Relaxed structures: Mg4In3Ga

In Mg4In3Ga, every Mg atom was replaced by Li or Al. Each began in the structure of Mg4In3Ga, and the atoms and the lattice relaxed within its symmetry.

Li4In3Ga (P4/mmm), unstable to distortion according to a learned potential, relaxed in PBEsol:
{"group": "P4/mmm", "cell": {"a": 3.168, "c": 14.169}, "sites": [["Ga", "1d", 0.5, 0.5, 0.5], ["In", "1c", 0.5, 0.5, 0], ["In", "2h", 0.5, 0.5, 0.2618], ["Li", "2g", 0, 0, 0.1311], ["Li", "2g", 0, 0, 0.3914]]}

Al4In3Ga (P4/mmm), unstable to distortion according to a learned potential, relaxed in PBEsol:
{"group": "P4/mmm", "cell": {"a": 3.152, "c": 16.14}, "sites": [["Al", "2g", 0, 0, 0.1308], ["Al", "2g", 0, 0, 0.3939], ["Ga", "1d", 0.5, 0.5, 0.5], ["In", "1c", 0.5, 0.5, 0], ["In", "2h", 0.5, 0.5, 0.2613]]}

Li4In3Ga (P4/mmm), held on the lattice of Mg4In3Ga, relaxed in r2SCAN:
{"group": "P4/mmm", "cell": {"a": 3.206, "c": 16.885}, "sites": [["Ga", "1d", 0.5, 0.5, 0.5], ["In", "1c", 0.5, 0.5, 0], ["In", "2h", 0.5, 0.5, 0.2741], ["Li", "2g", 0, 0, 0.1382], ["Li", "2g", 0, 0, 0.4004]]}

Li4In3Ga (P4/mmm), held on the lattice of Mg4In3Ga, relaxed in PBEsol:
{"group": "P4/mmm", "cell": {"a": 3.2, "c": 16.813}, "sites": [["Ga", "1d", 0.5, 0.5, 0.5], ["In", "1c", 0.5, 0.5, 0], ["In", "2h", 0.5, 0.5, 0.2739], ["Li", "2g", 0, 0, 0.1382], ["Li", "2g", 0, 0, 0.3994]]}
